Relaxed structures: Y2Bi2Se3Te3

In Y2Bi2Se3Te3, one Se atom in 9 (site 1 of 3) was replaced by Cl or I. All runs used one cell of 30 atoms, in which the atoms and the lattice relaxed.

Y2Bi2Se3Te3 (P1), relaxed in PBE+D3(BJ) (GPAW):
30
Lattice="0.8589 -4.2042 -7.2258 9.96 2.1022 -0.0364 -0.8595 -8.4063 7.2245" pbc="T T T"
Y 8.534 -2.101 -5.032
Te 4.318 -4.205 -4.374
Se 10.119 -4.204 -3.665
Se 6.813 -6.305 -2.848
Se 6.814 -2.101 -2.847
Bi 2.18 -8.407 -2.245
Bi 2.18 -4.203 -2.245
Y 8.053 -8.407 -1.529
Y 8.053 -4.203 -1.529
Y 8.053 0 -1.529
Te 3.772 -10.509 -0.795
Te 3.773 -6.305 -0.794
Te 3.773 -2.102 -0.794
Te 9.823 -10.509 -0.055
Te 9.823 -6.306 -0.055
Te 9.823 -2.102 -0.054
Se 6.466 -8.406 0.777
Se 6.466 -4.202 0.778
Se 6.466 0.001 0.778
Bi 1.825 -10.509 1.475
Bi 1.826 -6.305 1.475
Bi 1.826 -2.102 1.476
Y 7.675 -6.304 2.193
Y 7.675 -2.1 2.194
Te 3.459 -8.408 2.851
Te 3.459 -4.204 2.852
Se 9.26 -8.407 3.56
Se 9.26 -4.203 3.56
Se 5.954 -6.304 4.378
Bi 1.321 -8.406 4.98

Cl substituting for Se (site 1 of 3) in Y2Bi2Se3Te3 (P1), 1 in 9, spin-polarized, relaxed in PBE+D3(BJ) (GPAW):
30
Lattice="0.8703 -4.2022 -7.1901 10.1168 2.0733 -0.017 -0.8475 -8.3466 7.1591" pbc="T T T"
Te 10.852 -2.171 -7.138
Y 8.556 -2.065 -5.04
Te 4.466 -4.155 -4.375
Cl 9.835 -4.186 -3.671
Se 6.936 -6.324 -2.826
Se 6.895 -2.083 -2.807
Bi 2.374 -8.245 -2.332
Bi 2.344 -4.31 -2.286
Y 8.277 -8.389 -1.532
Y 8.103 -4.188 -1.475
Y 8.228 -0.028 -1.505
Te 3.793 -10.5 -0.806
Te 3.736 -2.107 -0.801
Te 3.947 -6.284 -0.739
Te 10.045 -6.241 -0.117
Te 9.995 -2.121 -0.048
Se 6.597 -8.313 0.721
Se 6.561 -0.017 0.742
Se 6.544 -4.233 0.797
Bi 1.851 -10.45 1.437
Bi 1.897 -6.259 1.454
Bi 1.934 -2.109 1.666
Y 7.753 -2.133 2.137
Y 7.905 -6.291 2.186
Te 3.666 -4.237 2.819
Te 3.485 -8.369 2.854
Se 9.418 -8.435 3.512
Se 9.437 -4.128 3.515
Se 6.147 -6.271 4.338
Bi 1.304 -8.373 4.955

I substituting for Se (site 1 of 3) in Y2Bi2Se3Te3 (P1), 1 in 9, relaxed in PBE+D3(BJ) (GPAW):
30
Lattice="0.876 -4.2268 -7.2305 10.1056 2.0976 -0.0334 -0.8619 -8.4257 7.216" pbc="T T T"
Te 10.83 -2.148 -7.243
Y 8.478 -1.975 -5.154
Te 4.515 -4.247 -4.4
I 10.315 -4.177 -3.681
Se 6.989 -6.337 -2.863
Se 6.903 -2.171 -2.831
Bi 2.425 -3.963 -2.294
Bi 2.32 -8.544 -2.143
Y 8.252 -8.459 -1.56
Y 8.146 -0.005 -1.538
Y 8.09 -4.249 -1.415
Te 3.782 -6.321 -0.791
Te 4.036 -2.018 -0.781
Te 3.797 -10.625 -0.748
Te 9.97 -2.113 -0.081
Te 9.975 -6.344 -0.023
Se 6.501 -8.352 0.639
Se 6.454 -4.278 0.786
Se 6.562 -0.046 0.801
Bi 1.823 -6.306 1.44
Bi 2.041 -2.104 1.403
Bi 1.858 -10.566 1.639
Y 7.738 -2.241 2.116
Y 7.756 -6.371 2.219
Te 3.519 -8.395 2.82
Te 3.506 -4.251 2.878
Se 9.153 -8.477 3.514
Se 9.382 -4.252 3.521
Se 6.028 -6.299 4.407
Bi 1.405 -8.514 4.928
